Hf3Ti3Ru4Ir2 (P4/mmm)

Hf3Ti3Ru4Ir2 was modelled from Hf3Ru2Ir (P4/mmm) by making a 1 + 1 superlattice of Hf and Zr (110) planes, then replacing Zr by Ti.

Method
Our DFT code relaxed the cell in r2SCAN, with our DFT code's soft PAW datasets, plane waves to 500 eV, Gaussian smearing of 0.1 eV. A copy was also relaxed with the hybrid HSE06 (our DFT code), PBEsol (our DFT code) and the machine-learned potential SevenNet-l3i5.

Computing times, on virtual CPUs of a shared AMD EPYC server
Method | k-points | One run
r2SCAN (our DFT code) | 7×7×4 | 77 s on 1 CPU
r2SCAN (VASP) | 7×7×4 | not given
PBEsol (our DFT code) | 7×7×4 | 49 s on 1 CPU
r2SCAN-L (VASP) | 7×7×4 | not given
r2SCAN+rVV10 (our DFT code) | 7×7×4 | 46 s on 1 CPU
HSE06 (our DFT code) | 7×7×4 | 63 s on 8 CPUs
HSEsol (our DFT code) | 7×7×4 | 59 s on 8 CPUs
SevenNet-l3i5 | n/a | under 1 s on 1 CPU
PBEsol+DMFT (w2dynamics) | 8×8×4 | not given
One run is the wall time to compute the 12-atom cell from scratch, at fixed geometry with those k-points, plus any analysis of its bands, orbitals and charges, which differs between methods. DMFT's k-points and times are for primitive cells, which can have fewer atoms, and one run covers its bands and all the iterations of its loop.

HSE06 tends to make a metal's bands too wide and its moments too large, so a GGA is often nearer to measurement. The density of states is a broadened average over interpolated bands, and can be 20% or more from the value at the Fermi level itself.

Structure
The crystal is tetragonal (P4/mmm). Its primitive cell in POSCAR format:
Hf3Ti3Ru4Ir2
1.0
0 4.4954 0
0 0 4.4954
9.403 0 0
Ru Ti Hf Ir
4 3 3 2
Direct
0.5 0 0.8326
0 0.5 0.8326
0.5 0 0.1674
0 0.5 0.1674
0 0 0
0 0 0.6696
0 0 0.3304
0.5 0.5 0
0.5 0.5 0.6682
0.5 0.5 0.3318
0.5 0 0.5
0 0.5 0.5

Stability
At 0 K, PBEsol finds no imaginary vibration at the zone centre, though SevenNet-l3i5 finds it unstable, with imaginary vibration at the zone centre (down to 42i cm⁻¹).

Properties
Formation energy (eV/atom): r2SCAN gives −0.839, HSE06 gives −0.945, PBEsol gives −0.742, SevenNet-l3i5 gives −0.809
Volume per atom (Å³): r2SCAN gives 15.83, HSE06 gives 15.74, PBEsol gives 15.55, SevenNet-l3i5 gives 16.22
Bulk modulus (GPa): PBEsol gives 223, SevenNet-l3i5 gives 221
Density of states within 0.4 eV of E_F (states/eV per atom): r2SCAN gives 0.67, HSE06 gives 0.46, PBEsol gives 0.71
Shear modulus (GPa): PBEsol gives 87, SevenNet-l3i5 gives 37
Debye temperature from elasticity (K): PBEsol gives 345, SevenNet-l3i5 gives 230

It has no band gap in r2SCAN, and the states at the Fermi level are mainly Ti d, Ru d and Ir d. It has none in HSE06 or HSEsol either. Dynamical mean-field theory (PBEsol+DMFT in w2dynamics; U = 4.7 eV and J = 0.62 eV on Ru d; U = 3.7 eV and J = 0.57 eV on Ti d) describes the paramagnet at 600 K. Such results depend on U and J. The paramagnet is a Fermi liquid. It has a mass enhancement of 1.1 and no large unscreened d moment.